Relaxed structures: Hg4SeTe3

A uniaxial stress strained Hg4SeTe3 along [111]. Positive strain is tensile. The atoms and the rest of the lattice relaxed, so that the only stress is the imposed one.

Hg4SeTe3 (P-43m), relaxed in PBE (VASP):
{"group": "P-43m", "cell": {"a": 6.562}, "sites": [["Hg", "4e", 0.2427, 0.2427, 0.2427], ["Se", "1a", 0, 0, 0], ["Te", "3c", 0, 0.5, 0.5]]}

Hg4SeTe3 (P-43m), relaxed in PBE+D3 (SIESTA):
{"group": "P-43m", "cell": {"a": 6.466}, "sites": [["Hg", "4e", 0.242, 0.242, 0.242], ["Se", "1a", 0, 0, 0], ["Te", "3c", 0, 0.5, 0.5]]}

Hg4SeTe3 (P-43m), -1.2% uniaxial strain along [111], relaxed in PBE (VASP):
{"group": "R3m", "cell": {"a": 9.314, "c": 11.23}, "sites": [["Hg", "3a", 0, 0, 0.2469], ["Hg", "9b", 0.1726, 0.3452, 0.586], ["Se", "3a", 0, 0, 0.0007], ["Te", "9b", 0.1673, 0.3347, 0.3315]]}

Hg4SeTe3 (P-43m), -1.2% uniaxial strain along [111], relaxed in PBE+D3 (SIESTA):
{"group": "R3m", "cell": {"a": 9.181, "c": 11.065}, "sites": [["Hg", "3a", 0, 0, 0.2464], ["Hg", "9b", 0.173, 0.346, 0.5864], ["Se", "3a", 0, 0, 0.0009], ["Te", "9b", 0.1675, 0.3349, 0.3312]]}

Hg4SeTe3 (P-43m), -2.4% uniaxial strain along [111], relaxed in PBE (VASP) (doubtful):
{"group": "R3m", "cell": {"a": 9.344, "c": 11.093}, "sites": [["Hg", "3a", 0, 0, 0.2513], ["Hg", "9b", 0.1737, 0.3473, 0.5861], ["Se", "3a", 0, 0, 0.0016], ["Te", "9b", 0.168, 0.336, 0.3296]]}

Hg4SeTe3 (P-43m), -2.4% uniaxial strain along [111], relaxed in PBE+D3 (SIESTA):
{"group": "R3m", "cell": {"a": 9.218, "c": 10.93}, "sites": [["Hg", "3a", 0, 0, 0.2551], ["Hg", "9b", 0.1751, 0.3502, 0.5855], ["Se", "3a", 0, 0, 0.0041], ["Te", "9b", 0.169, 0.338, 0.3281]]}

Hg4SeTe3 (P-43m), -3.6% uniaxial strain along [111], relaxed in PBE (VASP) (doubtful):
{"group": "R3m", "cell": {"a": 9.374, "c": 10.957}, "sites": [["Hg", "3a", 0, 0, 0.2562], ["Hg", "9b", 0.1748, 0.3497, 0.5861], ["Se", "3a", 0, 0, 0.0028], ["Te", "9b", 0.1686, 0.3373, 0.3275]]}

Hg4SeTe3 (P-43m), -3.6% uniaxial strain along [111], relaxed in r2SCAN (VASP):
{"group": "R3m", "cell": {"a": 9.258, "c": 10.828}, "sites": [["Hg", "3a", 0, 0, 0.2716], ["Hg", "9b", 0.1795, 0.3589, 0.5821], ["Se", "3a", 0, 0, 0.0103], ["Te", "9b", 0.171, 0.3421, 0.3239]]}

Hg4SeTe3 (P-43m), -3.6% uniaxial strain along [111], relaxed in PBE+D3 (SIESTA):
{"group": "R3m", "cell": {"a": 9.195, "c": 10.796}, "sites": [["Hg", "3a", 0, 0, 0.2906], ["Hg", "9b", 0.1854, 0.3708, 0.577], ["Se", "3a", 0, 0, 0.0233], ["Te", "9b", 0.1744, 0.3489, 0.3184]]}

Hg4SeTe3 (P-43m), -3.6% uniaxial strain along [111], other dimensions held, relaxed in PBE (VASP) (doubtful):
{"group": "R3m", "cell": {"a": 9.28, "c": 10.957}, "sites": [["Hg", "3a", 0, 0, 0.2601], ["Hg", "9b", 0.1763, 0.3526, 0.5842], ["Se", "3a", 0, 0, 0.0059], ["Te", "9b", 0.1696, 0.3392, 0.3271]]}

Hg4SeTe3 (P-43m), -3.6% uniaxial strain along [111], other dimensions held, relaxed in PBE+D3 (SIESTA):
{"group": "R3m", "cell": {"a": 9.144, "c": 10.796}, "sites": [["Hg", "3a", 0, 0, 0.2991], ["Hg", "9b", 0.1879, 0.3758, 0.5745], ["Se", "3a", 0, 0, 0.0279], ["Te", "9b", 0.1755, 0.3511, 0.3165]]}
